Relaxed structures: Fe2Co3Pt2

In Fe2Co3Pt2, a fraction x of the Pt atoms was replaced by Pd. Every composition used one cell of 7 atoms with 2 of these sites, and the atoms and the lattice relaxed.

Fe2Co3Pt2 (C2/m), spin-polarized, relaxed in r2SCAN (doubtful: it relaxed to a cell whose proportions differ from the given one's by over 8%):
{"group": "C2/m", "cell": {"a": 8.753, "b": 3.44, "c": 6.002, "beta": 98.74}, "sites": [["Co", "2a", 0, 0, 0], ["Co", "4i", 0.0653, 0.5, 0.7208], ["Fe", "4i", 0.1331, 0, 0.4321], ["Pt", "4i", 0.2149, 0.5, 0.1585]]}

Fe2Co3Pt2 (C2/m), spin-polarized, relaxed in HISS:
{"group": "C2/m", "cell": {"a": 8.371, "b": 3.855, "c": 6.196, "beta": 103.25}, "sites": [["Co", "2a", 0, 0, 0], ["Co", "4i", 0.0633, 0.5, 0.7147], ["Fe", "4i", 0.1462, 0, 0.4249], ["Pt", "4i", 0.2191, 0.5, 0.1532]]}

Fe2Co3PdPt (Cm), spin-polarized, relaxed in HISS:
{"group": "Cm", "cell": {"a": 8.317, "b": 3.83, "c": 6.155, "beta": 100.25}, "sites": [["Co", "2a", 0.0007, 0, 0.9959], ["Co", "2a", 0.0744, 0.5, 0.7158], ["Co", "2a", 0.4314, 0, 0.2872], ["Fe", "2a", 0.1334, 0, 0.4235], ["Fe", "2a", 0.3536, 0.5, 0.5744], ["Pd", "2a", 0.2186, 0.5, 0.1551], ["Pt", "2a", 0.288, 0, 0.8481]]}

Fe2Co3Pd2 (C2/m), spin-polarized, relaxed in HISS (doubtful: it relaxed to a cell whose proportions differ from the given one's by over 8%):
{"group": "C2/m", "cell": {"a": 8.784, "b": 3.561, "c": 6.279, "beta": 99.69}, "sites": [["Co", "2a", 0, 0, 0], ["Co", "4i", 0.0691, 0.5, 0.7161], ["Fe", "4i", 0.1409, 0, 0.4251], ["Pd", "4i", 0.2156, 0.5, 0.1535]]}
